ZnB2CSi (Pmn21)

This crystal was built from CdB2CGe (Pmn21; itself made from MgB2C2 by substitution) by replacing Cd by Hg, then replacing Ge by Si, then replacing Hg by Zn.

PBEsol: plane-wave DFT (GPAW), gave the structure
PET-MAD-S 1.6: machine-learned potential, relaxed for itself

Computing times, on virtual CPUs of a shared server
Method | k-points | One run
PBEsol (GPAW) | 12×3×9 | 4.7 min on 2 CPUs
SCAN (GPAW) | 12×3×9 | 5.2 min on 4 CPUs
PET-MAD-S 1.6 | n/a | under 1 s on 1 CPU
One run is the wall time to compute the 10-atom cell from scratch, at fixed geometry with those k-points, plus any analysis of its bands, orbitals and charges, which differs between methods.

A machine-learned potential finds that this structure, once disturbed, distorts and gains at least 15 meV per atom. The density of states is a broadened average over interpolated bands, and can be 20% or more from the value at the Fermi level itself. The formation energy's elemental references include diamond-cubic C.

Property | PBEsol | PET-MAD-S 1.6
Formation energy (eV/atom) | 0.429 | 0.358
Volume per atom (Å³) | 12.36 | 12.52
Density of states within 0.4 eV of E_F (states/eV per atom) | 0.13 | n/a

It has no band gap in PBEsol.

At 0 K, PET-MAD-S 1.6 finds a vibration that is very soft or unstable. In PBEsol it is unstable against its elements.

Orthorhombic, Pmn21 (No. 31), with a = 2.878 Å, b = 10.863 Å, c = 3.954 Å
B 2a (0, 0.0228, 0.586), 2a (0, 0.5993, 0.630)
C 2a (0, 0.9465, 0.926)
Si 2a (0, 0.5369, 0.133)
Zn 2a (0, 0.7827, 0.725)